Relaxed structures: Sn2S3Te

Biaxial strain was applied to Sn2S3Te in the (0001) plane. Positive strain is tensile. Indices refer to the conventional cell of the ordered crystal (P3m1). The atoms and the rest of the lattice relaxed, so that the only stress is the imposed one.

Sn2S3Te (P3m1), relaxed in PBE+D3(BJ) (VASP):
{"group": "P3m1", "cell": {"a": 3.747, "c": 24.203}, "sites": [["S", "1a", 0, 0, 0.2643], ["S", "1a", 0, 0, 0.4998], ["S", "1a", 0, 0, 0.7333], ["S", "1a", 0, 0, 0.9974], ["S", "1b", "1/3", "2/3", 0.6199], ["S", "1c", "2/3", "1/3", 0.3847], ["Sn", "1b", "1/3", "2/3", 0.3252], ["Sn", "1b", "1/3", "2/3", 0.7933], ["Sn", "1c", "2/3", "1/3", 0.0584], ["Sn", "1c", "2/3", "1/3", 0.5599], ["Te", "1b", "1/3", "2/3", 0.139], ["Te", "1c", "2/3", "1/3", 0.8748]]}

Sn2S3Te (P3m1), -2.4% biaxial strain in the (0001) plane, relaxed in PBE+D3(BJ) (VASP):
{"group": "P3m1", "cell": {"a": 3.657, "c": 24.738}, "sites": [["S", "1a", 0, 0, 0.2644], ["S", "1a", 0, 0, 0.5], ["S", "1a", 0, 0, 0.7328], ["S", "1a", 0, 0, 0.997], ["S", "1b", "1/3", "2/3", 0.62], ["S", "1c", "2/3", "1/3", 0.3848], ["Sn", "1b", "1/3", "2/3", 0.3251], ["Sn", "1b", "1/3", "2/3", 0.7925], ["Sn", "1c", "2/3", "1/3", 0.0577], ["Sn", "1c", "2/3", "1/3", 0.56], ["Te", "1b", "1/3", "2/3", 0.1403], ["Te", "1c", "2/3", "1/3", 0.8754]]}

Sn2S3Te (P3m1), -1.2% biaxial strain in the (0001) plane, relaxed in PBE+D3(BJ) (VASP):
{"group": "P3m1", "cell": {"a": 3.702, "c": 24.46}, "sites": [["S", "1a", 0, 0, 0.2643], ["S", "1a", 0, 0, 0.4999], ["S", "1a", 0, 0, 0.733], ["S", "1a", 0, 0, 0.9974], ["S", "1b", "1/3", "2/3", 0.62], ["S", "1c", "2/3", "1/3", 0.3848], ["Sn", "1b", "1/3", "2/3", 0.3251], ["Sn", "1b", "1/3", "2/3", 0.7929], ["Sn", "1c", "2/3", "1/3", 0.0581], ["Sn", "1c", "2/3", "1/3", 0.56], ["Te", "1b", "1/3", "2/3", 0.1395], ["Te", "1c", "2/3", "1/3", 0.875]]}

Sn2S3Te (P3m1), +1.2% biaxial strain in the (0001) plane, relaxed in PBE+D3(BJ) (VASP):
{"group": "P3m1", "cell": {"a": 3.792, "c": 23.968}, "sites": [["S", "1a", 0, 0, 0.2646], ["S", "1a", 0, 0, 0.4998], ["S", "1a", 0, 0, 0.7333], ["S", "1a", 0, 0, 0.9976], ["S", "1b", "1/3", "2/3", 0.6197], ["S", "1c", "2/3", "1/3", 0.3849], ["Sn", "1b", "1/3", "2/3", 0.3254], ["Sn", "1b", "1/3", "2/3", 0.7934], ["Sn", "1c", "2/3", "1/3", 0.0586], ["Sn", "1c", "2/3", "1/3", 0.5598], ["Te", "1b", "1/3", "2/3", 0.1389], ["Te", "1c", "2/3", "1/3", 0.8743]]}

Sn2S3Te (P3m1), +2.4% biaxial strain in the (0001) plane, relaxed in PBE+D3(BJ) (VASP):
{"group": "P3m1", "cell": {"a": 3.837, "c": 23.711}, "sites": [["S", "1a", 0, 0, 0.2649], ["S", "1a", 0, 0, 0.4996], ["S", "1a", 0, 0, 0.7329], ["S", "1a", 0, 0, 0.9976], ["S", "1b", "1/3", "2/3", 0.6194], ["S", "1c", "2/3", "1/3", 0.3852], ["Sn", "1b", "1/3", "2/3", 0.3258], ["Sn", "1b", "1/3", "2/3", 0.7932], ["Sn", "1c", "2/3", "1/3", 0.0588], ["Sn", "1c", "2/3", "1/3", 0.5597], ["Te", "1b", "1/3", "2/3", 0.139], ["Te", "1c", "2/3", "1/3", 0.8738]]}

Sn2S3Te (P3m1), +2.4% biaxial strain in the (0001) plane, other dimensions held, relaxed in PBE+D3(BJ) (VASP):
{"group": "P3m1", "cell": {"a": 3.837, "c": 24.206}, "sites": [["S", "1a", 0, 0, 0.2656], ["S", "1a", 0, 0, 0.5008], ["S", "1a", 0, 0, 0.7346], ["S", "1a", 0, 0, 0.9989], ["S", "1b", "1/3", "2/3", 0.6184], ["S", "1c", "2/3", "1/3", 0.3836], ["Sn", "1b", "1/3", "2/3", 0.3252], ["Sn", "1b", "1/3", "2/3", 0.7937], ["Sn", "1c", "2/3", "1/3", 0.0588], ["Sn", "1c", "2/3", "1/3", 0.5597], ["Te", "1b", "1/3", "2/3", 0.1376], ["Te", "1c", "2/3", "1/3", 0.873]]}
